Relaxed structures: Sr4BiP2

The amount of Sn in Sr4BiP2 was varied, by putting it in place of one Bi atom in cells of 56 and 28 atoms. In each cell the atoms and the lattice relaxed.

Sr4BiP2 (I-42d), relaxed in HSE03:
{"group": "I-42d", "cell": {"a": 9.633, "c": 9.491}, "sites": [["Bi", "4a", 0, 0, 0], ["P", "8d", 0.1213, 0.75, 0.625], ["Sr", "16e", 0.0709, 0.6732, 0.9313]]}

Sn substituting for Bi in Sr4BiP2 (I-42d), 12.5% Sn, relaxed in r2SCAN:
{"group": "I-4", "cell": {"a": 13.617, "c": 18.996}, "sites": [["Bi", "2a", 0, 0, 0], ["Bi", "2b", 0, 0, 0.5], ["Bi", "2d", 0, 0.5, 0.75], ["Bi", "8g", 0.2485, 0.7491, 0.8776], ["P", "8g", 0.0599, 0.194, 0.3111], ["P", "8g", 0.0637, 0.6807, 0.066], ["P", "8g", 0.0643, 0.1854, 0.8114], ["P", "8g", 0.0655, 0.6861, 0.5642], ["Sn", "2c", 0, 0.5, 0.25], ["Sr", "8g", 0.0501, 0.6216, 0.9096], ["Sr", "8g", 0.0513, 0.6248, 0.4116], ["Sr", "8g", 0.0519, 0.123, 0.6576], ["Sr", "8g", 0.0526, 0.1224, 0.1586], ["Sr", "8g", 0.1273, 0.6983, 0.7177], ["Sr", "8g", 0.1277, 0.1984, 0.4648], ["Sr", "8g", 0.1288, 0.7054, 0.2186], ["Sr", "8g", 0.1299, 0.1973, 0.9642]]}

Sn substituting for Bi in Sr4BiP2 (I-42d), 12.5% Sn, relaxed in PBEsol:
{"group": "I-4", "cell": {"a": 13.42, "c": 18.744}, "sites": [["Bi", "2a", 0, 0, 0], ["Bi", "2b", 0, 0, 0.5], ["Bi", "2d", 0, 0.5, 0.75], ["Bi", "8g", 0.2489, 0.7491, 0.8772], ["P", "8g", 0.0594, 0.1942, 0.3113], ["P", "8g", 0.0626, 0.6826, 0.0656], ["P", "8g", 0.0633, 0.1865, 0.8117], ["P", "8g", 0.064, 0.6871, 0.5638], ["Sn", "2c", 0, 0.5, 0.25], ["Sr", "8g", 0.0492, 0.6221, 0.9093], ["Sr", "8g", 0.0502, 0.6245, 0.4109], ["Sr", "8g", 0.0507, 0.123, 0.6578], ["Sr", "8g", 0.0514, 0.1227, 0.1584], ["Sr", "8g", 0.1273, 0.6994, 0.7176], ["Sr", "8g", 0.1274, 0.1995, 0.4653], ["Sr", "8g", 0.1285, 0.7053, 0.2184], ["Sr", "8g", 0.1293, 0.1985, 0.9648]]}

Sn substituting for Bi in Sr4BiP2 (I-42d), 12.5% Sn, relaxed in HSE06:
{"group": "I-4", "cell": {"a": 13.637, "c": 18.932}, "sites": [["Bi", "2a", 0, 0, 0], ["Bi", "2b", 0, 0, 0.5], ["Bi", "2d", 0, 0.5, 0.75], ["Bi", "8g", 0.2465, 0.7492, 0.8801], ["P", "8g", 0.0544, 0.2041, 0.3095], ["P", "8g", 0.0629, 0.1854, 0.8099], ["P", "8g", 0.0639, 0.6771, 0.0687], ["P", "8g", 0.0669, 0.6864, 0.5661], ["Sn", "2c", 0, 0.5, 0.25], ["Sr", "8g", 0.0499, 0.621, 0.9105], ["Sr", "8g", 0.0533, 0.6261, 0.4139], ["Sr", "8g", 0.0535, 0.1228, 0.1589], ["Sr", "8g", 0.055, 0.1245, 0.6562], ["Sr", "8g", 0.1265, 0.6972, 0.7192], ["Sr", "8g", 0.1275, 0.1983, 0.463], ["Sr", "8g", 0.1304, 0.7092, 0.2199], ["Sr", "8g", 0.1308, 0.1955, 0.9621]]}

Sn substituting for Bi in Sr4BiP2 (I-42d), 25% Sn, relaxed in r2SCAN:
{"group": "P-4", "cell": {"a": 9.626, "c": 9.488}, "sites": [["Bi", "1a", 0, 0, 0], ["Bi", "2g", 0, 0.5, 0.2403], ["P", "4h", 0.1321, 0.7464, 0.6203], ["P", "4h", 0.2538, 0.3833, 0.8655], ["Sn", "1d", 0.5, 0.5, 0.5], ["Sr", "4h", 0.0673, 0.6736, 0.9267], ["Sr", "4h", 0.0697, 0.8232, 0.3144], ["Sr", "4h", 0.1671, 0.4237, 0.5602], ["Sr", "4h", 0.3253, 0.4263, 0.1762]]}

Sn substituting for Bi in Sr4BiP2 (I-42d), 25% Sn, relaxed in PBEsol:
{"group": "P-4", "cell": {"a": 9.487, "c": 9.363}, "sites": [["Bi", "1a", 0, 0, 0], ["Bi", "2g", 0, 0.5, 0.2418], ["P", "4h", 0.1331, 0.7466, 0.6211], ["P", "4h", 0.2535, 0.3804, 0.867], ["Sn", "1d", 0.5, 0.5, 0.5], ["Sr", "4h", 0.0691, 0.6729, 0.9282], ["Sr", "4h", 0.0713, 0.8246, 0.3147], ["Sr", "4h", 0.1673, 0.4234, 0.561], ["Sr", "4h", 0.3265, 0.4253, 0.1777]]}

Sn substituting for Bi in Sr4BiP2 (I-42d), 25% Sn, relaxed in HSE03:
{"group": "P-4", "cell": {"a": 9.642, "c": 9.471}, "sites": [["Bi", "1a", 0, 0, 0], ["Bi", "2g", 0, 0.5, 0.2361], ["P", "4h", 0.1371, 0.7449, 0.6178], ["P", "4h", 0.2553, 0.3863, 0.8609], ["Sn", "1d", 0.5, 0.5, 0.5], ["Sr", "4h", 0.065, 0.6742, 0.9229], ["Sr", "4h", 0.0684, 0.8208, 0.3136], ["Sr", "4h", 0.1649, 0.4223, 0.5577], ["Sr", "4h", 0.3239, 0.4265, 0.1727]]}

Sn substituting for Bi in Sr4BiP2 (I-42d), 25% Sn, relaxed in HSE06:
{"group": "P-4", "cell": {"a": 9.64, "c": 9.464}, "sites": [["Bi", "1a", 0, 0, 0], ["Bi", "2g", 0, 0.5, 0.2349], ["P", "4h", 0.1389, 0.7442, 0.6169], ["P", "4h", 0.2558, 0.3869, 0.8593], ["Sn", "1d", 0.5, 0.5, 0.5], ["Sr", "4h", 0.0645, 0.6742, 0.9221], ["Sr", "4h", 0.0683, 0.82, 0.3129], ["Sr", "4h", 0.1639, 0.4218, 0.5567], ["Sr", "4h", 0.3234, 0.4265, 0.1718]]}
